Relaxed structures: RbCdBiI6

Hydrostatic pressure was applied to RbCdBiI6. The atoms and the lattice relaxed at each pressure.

RbCdBiI6 (P312), relaxed in r2SCAN (our DFT code):
{"group": "P312", "cell": {"a": 7.851, "c": 8.073}, "sites": [["Bi", "1d", "1/3", "2/3", 0.5], ["Cd", "1f", "2/3", "1/3", 0.5], ["I", "6l", 0.3726, 0.0087, 0.719], ["Rb", "1a", 0, 0, 0]]}

RbCdBiI6 (P312), relaxed in PBEsol (our DFT code):
{"group": "P312", "cell": {"a": 7.753, "c": 7.98}, "sites": [["Bi", "1d", "1/3", "2/3", 0.5], ["Cd", "1f", "2/3", "1/3", 0.5], ["I", "6l", 0.3753, 0.0104, 0.7206], ["Rb", "1a", 0, 0, 0]]}

RbCdBiI6 (P312), relaxed in PBEsol+D3 (GPAW):
{"group": "P312", "cell": {"a": 7.747, "c": 7.439}, "sites": [["Bi", "1d", "1/3", "2/3", 0.5], ["Cd", "1f", "2/3", "1/3", 0.5], ["I", "6l", 0.384, 0.0102, 0.7395], ["Rb", "1a", 0, 0, 0]]}

RbCdBiI6 (P312), relaxed in SCAN+rVV10 (VASP):
{"group": "P312", "cell": {"a": 7.815, "c": 7.735}, "sites": [["Bi", "1d", "1/3", "2/3", 0.5], ["Cd", "1f", "2/3", "1/3", 0.5], ["I", "6l", 0.376, 0.0093, 0.7294], ["Rb", "1a", 0, 0, 0]]}

RbCdBiI6 (P312), relaxed in HSE06 (VASP):
{"group": "P312", "cell": {"a": 7.862, "c": 8.214}, "sites": [["Bi", "1d", "1/3", "2/3", 0.5], ["Cd", "1f", "2/3", "1/3", 0.5], ["I", "6l", 0.3733, 0.0074, 0.7141], ["Rb", "1a", 0, 0, 0]]}

RbCdBiI6 (P312), relaxed in LDA (SIESTA) (doubtful: it relaxed to a cell whose proportions differ from the given one's by over 8%):
{"group": "P312", "cell": {"a": 7.748, "c": 7.276}, "sites": [["Bi", "1d", "1/3", "2/3", 0.5], ["Cd", "1f", "2/3", "1/3", 0.5], ["I", "6l", 0.3885, 0.0125, 0.7465], ["Rb", "1a", 0, 0, 0]]}

RbCdBiI6 (P312), at 1.5 GPa, relaxed in r2SCAN (our DFT code):
{"group": "P312", "cell": {"a": 7.764, "c": 7.389}, "sites": [["Bi", "1d", "1/3", "2/3", 0.5], ["Cd", "1f", "2/3", "1/3", 0.5], ["I", "6l", 0.3788, 0.0094, 0.7402], ["Rb", "1a", 0, 0, 0]]}

RbCdBiI6 (P312), at 1.5 GPa, relaxed in PBEsol (our DFT code):
{"group": "P312", "cell": {"a": 7.682, "c": 7.225}, "sites": [["Bi", "1d", "1/3", "2/3", 0.5], ["Cd", "1f", "2/3", "1/3", 0.5], ["I", "6l", 0.3842, 0.0109, 0.7458], ["Rb", "1a", 0, 0, 0]]}

RbCdBiI6 (P312), at 1.5 GPa, relaxed in HSE06 (VASP):
{"group": "P312", "cell": {"a": 7.763, "c": 7.435}, "sites": [["Bi", "1d", "1/3", "2/3", 0.5], ["Cd", "1f", "2/3", "1/3", 0.5], ["I", "6l", 0.3802, 0.0083, 0.7383], ["Rb", "1a", 0, 0, 0]]}

RbCdBiI6 (P312), at 1.5 GPa, relaxed in LDA (SIESTA):
{"group": "P312", "cell": {"a": 7.632, "c": 7.008}, "sites": [["Bi", "1d", "1/3", "2/3", 0.5], ["Cd", "1f", "2/3", "1/3", 0.5], ["I", "6l", 0.3859, 0.013, 0.7542], ["Rb", "1a", 0, 0, 0]]}

RbCdBiI6 (P312), at 3 GPa, relaxed in r2SCAN (our DFT code):
{"group": "P312", "cell": {"a": 7.662, "c": 7.134}, "sites": [["Bi", "1d", "1/3", "2/3", 0.5], ["Cd", "1f", "2/3", "1/3", 0.5], ["I", "6l", 0.3786, 0.0099, 0.7478], ["Rb", "1a", 0, 0, 0]]}

RbCdBiI6 (P312), at 3 GPa, relaxed in PBEsol (our DFT code):
{"group": "P312", "cell": {"a": 7.575, "c": 6.994}, "sites": [["Bi", "1d", "1/3", "2/3", 0.5], ["Cd", "1f", "2/3", "1/3", 0.5], ["I", "6l", 0.3831, 0.0114, 0.753], ["Rb", "1a", 0, 0, 0]]}

RbCdBiI6 (P312), at 3 GPa, relaxed in HSE06 (VASP):
{"group": "P312", "cell": {"a": 7.663, "c": 7.139}, "sites": [["Bi", "1d", "1/3", "2/3", 0.5], ["Cd", "1f", "2/3", "1/3", 0.5], ["I", "6l", 0.3804, 0.009, 0.7473], ["Rb", "1a", 0, 0, 0]]}

RbCdBiI6 (P312), at 3 GPa, relaxed in LDA (SIESTA):
{"group": "P312", "cell": {"a": 7.537, "c": 6.848}, "sites": [["Bi", "1d", "1/3", "2/3", 0.5], ["Cd", "1f", "2/3", "1/3", 0.5], ["I", "6l", 0.3834, 0.0133, 0.7583], ["Rb", "1a", 0, 0, 0]]}

RbCdBiI6 (P312), at 4.5 GPa, relaxed in r2SCAN (our DFT code):
{"group": "P312", "cell": {"a": 7.574, "c": 6.973}, "sites": [["Bi", "1d", "1/3", "2/3", 0.5], ["Cd", "1f", "2/3", "1/3", 0.5], ["I", "6l", 0.3777, 0.0103, 0.7524], ["Rb", "1a", 0, 0, 0]]}

RbCdBiI6 (P312), at 4.5 GPa, relaxed in PBEsol (our DFT code):
{"group": "P312", "cell": {"a": 7.485, "c": 6.849}, "sites": [["Bi", "1d", "1/3", "2/3", 0.5], ["Cd", "1f", "2/3", "1/3", 0.5], ["I", "6l", 0.3817, 0.0117, 0.7572], ["Rb", "1a", 0, 0, 0]]}

RbCdBiI6 (P312), at 4.5 GPa, relaxed in HSE06 (VASP):
{"group": "P312", "cell": {"a": 7.573, "c": 6.963}, "sites": [["Bi", "1d", "1/3", "2/3", 0.5], ["Cd", "1f", "2/3", "1/3", 0.5], ["I", "6l", 0.3795, 0.0095, 0.7524], ["Rb", "1a", 0, 0, 0]]}

RbCdBiI6 (P312), at 4.5 GPa, relaxed in LDA (SIESTA):
{"group": "P312", "cell": {"a": 7.459, "c": 6.729}, "sites": [["Bi", "1d", "1/3", "2/3", 0.5], ["Cd", "1f", "2/3", "1/3", 0.5], ["I", "6l", 0.3814, 0.0135, 0.7611], ["Rb", "1a", 0, 0, 0]]}

RbCdBiI6 (P312), at 6 GPa, relaxed in r2SCAN (our DFT code):
{"group": "P312", "cell": {"a": 7.497, "c": 6.852}, "sites": [["Bi", "1d", "1/3", "2/3", 0.5], ["Cd", "1f", "2/3", "1/3", 0.5], ["I", "6l", 0.3769, 0.0107, 0.7556], ["Rb", "1a", 0, 0, 0]]}

RbCdBiI6 (P312), at 6 GPa, relaxed in PBEsol (our DFT code):
{"group": "P312", "cell": {"a": 7.407, "c": 6.74}, "sites": [["Bi", "1d", "1/3", "2/3", 0.5], ["Cd", "1f", "2/3", "1/3", 0.5], ["I", "6l", 0.3804, 0.012, 0.7603], ["Rb", "1a", 0, 0, 0]]}

RbCdBiI6 (P312), at 6 GPa, relaxed in PBEsol+D3 (GPAW):
{"group": "P312", "cell": {"a": 7.353, "c": 6.706}, "sites": [["Bi", "1d", "1/3", "2/3", 0.5], ["Cd", "1f", "2/3", "1/3", 0.5], ["I", "6l", 0.3778, 0.0118, 0.7607], ["Rb", "1a", 0, 0, 0]]}

RbCdBiI6 (P312), at 6 GPa, relaxed in SCAN+rVV10 (VASP):
{"group": "P312", "cell": {"a": 7.454, "c": 6.822}, "sites": [["Bi", "1d", "1/3", "2/3", 0.5], ["Cd", "1f", "2/3", "1/3", 0.5], ["I", "6l", 0.3771, 0.0107, 0.7571], ["Rb", "1a", 0, 0, 0]]}

RbCdBiI6 (P312), at 6 GPa, relaxed in HSE06 (VASP):
{"group": "P312", "cell": {"a": 7.493, "c": 6.838}, "sites": [["Bi", "1d", "1/3", "2/3", 0.5], ["Cd", "1f", "2/3", "1/3", 0.5], ["I", "6l", 0.3786, 0.0098, 0.756], ["Rb", "1a", 0, 0, 0]]}

RbCdBiI6 (P312), at 6 GPa, relaxed in LDA (SIESTA):
{"group": "P312", "cell": {"a": 7.391, "c": 6.634}, "sites": [["Bi", "1d", "1/3", "2/3", 0.5], ["Cd", "1f", "2/3", "1/3", 0.5], ["I", "6l", 0.3797, 0.0137, 0.7632], ["Rb", "1a", 0, 0, 0]]}
